Relaxed structures: Li2NbOsO6

In Li2NbOsO6, every O atom was replaced by C, N or S. Each began in the structure of Li2NbOsO6, and the atoms and the lattice relaxed within its symmetry.

Li2NbOsN6 (R-3), held on the lattice of Li2NbOsO6, relaxed in PBEsol (VASP):
{"group": "R-3", "cell": {"a": 5.135, "c": 13.612}, "sites": [["Li", "6c", 0, 0, 0.2155], ["N", "18f", 0.0047, 0.6131, 0.2461], ["Nb", "3a", 0, 0, 0], ["Os", "3b", 0, 0, 0.5]]}
